Ti3WRu3Co (P4mm)

Ti3WRu3Co was modelled from Ti3TaRu3Co (P4mm; itself made from TiRu by substitution) by replacing Ta by W.

How was it computed?
PBEsol: plane-wave DFT (VASP), gave the structure
HSE06: hybrid DFT (our DFT code), at the PBEsol geometry

Computing times, on virtual CPUs of a shared AMD EPYC server
Method | k-points | One run
PBEsol (VASP) | 13×13×3 | not given
TM (VASP) | 13×13×3 | not given
r2SCAN (our DFT code) | 13×13×3 | 83 s on 1 CPU
HSE06 (our DFT code) | 11×11×3 | 65 s on 12 CPUs
PBEsol+DMFT (w2dynamics) | 14×14×4 | not given
One run is the wall time to compute the 8-atom cell from scratch, at fixed geometry with those k-points, plus any analysis of its bands, orbitals and charges, which differs between methods. DMFT's k-points and times are for primitive cells, which can have fewer atoms, and one run covers its bands and all the iterations of its loop.

The anisotropy is the energy with the spins across an axis, as a mean over such directions, less that with them along it. Here that axis is the crystal's main axis of symmetry. It is the spin-orbit part alone, with no dipolar or shape energy, for a perfectly ordered crystal at 0 K, from the magnetic force theorem on a finer k-mesh than the one listed (in the first method, 21×21×5). In tests on 17 metals, PBEsol gave the measured sign for 16, but came within a factor of two for only 10. HSE06 tends to make a metal's bands too wide and its moments too large, so a GGA is often nearer to measurement. Bulk Ti3WRu3Co was computed with parallel spins. At its relaxed geometry under PBEsol, one antiparallel start ends within 15 meV per magnetic atom, so the true order is left open.

What does the calculation predict?
Method | Formation energy (eV/atom) | Spin moment per atom (μB) | Volume per atom (Å³) | Magnetocrystalline anisotropy (positive for an easy axis), in meV/atom
PBEsol | −0.450 | 0.20 | 13.87 | 0.051
HSE06 | n/a | 0.24 | n/a | n/a

It has no band gap in PBEsol, and the states at the Fermi level are mainly Co d, Ti d and W d. It has none in HSE06 either. Dynamical mean-field theory (PBEsol+DMFT in w2dynamics; U = 7.3 eV and J = 0.88 eV on Co d; U = 4.7 eV and J = 0.62 eV on Ru d; U = 3.7 eV and J = 0.57 eV on Ti d) describes the paramagnet at 600 K. Such results depend on U and J. The paramagnet is a metal whose quasiparticles are damped, so its mass enhancement is rough. It has a mass enhancement of 1.9 and unscreened d moments of up to 0.9 μB.

What is known of its stability?
At 0 K, PBEsol in our DFT code finds no imaginary vibration at the zone centre, though the machine-learned potential MACE-MPA-0 finds it unstable, with imaginary vibration in a supercell of 32 atoms (down to 57i cm⁻¹).

Where are the atoms?
The crystal is tetragonal (P4mm). Its primitive cell in POSCAR format:
Ti3WRu3Co
1.0
3.0122 0 0
0 3.0122 0
0 0 12.2284
Ti Co Ru W
3 1 3 1
Direct
0 0 0.003
0 0 0.5026
0 0 0.2528
0.5 0.5 0.6177
0.5 0.5 0.8774
0.5 0.5 0.3774
0.5 0.5 0.1258
0 0 0.7434